Crystal record: Fe7Si4 (P-6m2)

Fe7Si4 was modelled from Fe7Ge4 (P-6m2) by replacing Ge by Si.

The geometry is from PBE (420 eV cutoff) under symmetry constraints. Values from the machine-learned potential PET-OMat-S and r2SCAN follow a separate relaxation.

Computing times, on virtual CPUs of a shared Intel Xeon (Granite Rapids) server
Method | k-points | One run
PBE | 9×9×3 | 2.4 min on 2 CPUs
r2SCAN | 9×9×3 | 2.8 min on 2 CPUs
PET-OMat-S | n/a | under 1 s on 1 CPU
One run is the wall time to compute the 11-atom cell from scratch, at fixed geometry with those k-points, plus any analysis of its bands, orbitals and charges, which differs between methods.

A machine-learned potential finds that this structure, once disturbed, distorts and gains at least 56 meV per atom. The density of states is a broadened average over interpolated bands, and can be 20% or more from the value at the Fermi level itself. Bulk Fe7Si4 was computed with parallel spins. At its relaxed geometry under PBE, the lower of two antiparallel starts ends about 45 meV per magnetic atom higher, and no other order was tried.

{"space_group": "P-6m2 (No. 187)", "abc_angstrom": [3.936, 3.936, 9.742], "angles": [90, 90, 120], "sites": [["Fe", "2i", 0.6667, 0.3333, 0.1226], ["Fe", "2i", 0.6667, 0.3333, 0.3772], ["Fe", "1d", 0.3333, 0.6667, 0.5], ["Fe", "2g", 0, 0, 0.2333], ["Si", "2h", 0.3333, 0.6667, 0.253], ["Si", "1a", 0, 0, 0], ["Si", "1b", 0, 0, 0.5]]}

Property | Method and value
Formation energy (eV/atom) | PBE gives −0.274, PET-OMat-S gives −0.270
Spin moment per atom (μB) | PBE gives 0.99, r2SCAN gives 1.35
Volume per atom (Å³) | PBE gives 11.88, PET-OMat-S gives 11.84
Bulk modulus (GPa) | PET-OMat-S gives 173
Density of states within 0.4 eV of E_F (states/eV per atom) | PBE gives 0.87, r2SCAN gives 0.60

It has no band gap in PBE, and the states at the Fermi level are mainly Fe d.

At 0 K, PET-OMat-S finds it unstable, with imaginary vibration at the zone centre (down to 90i cm⁻¹).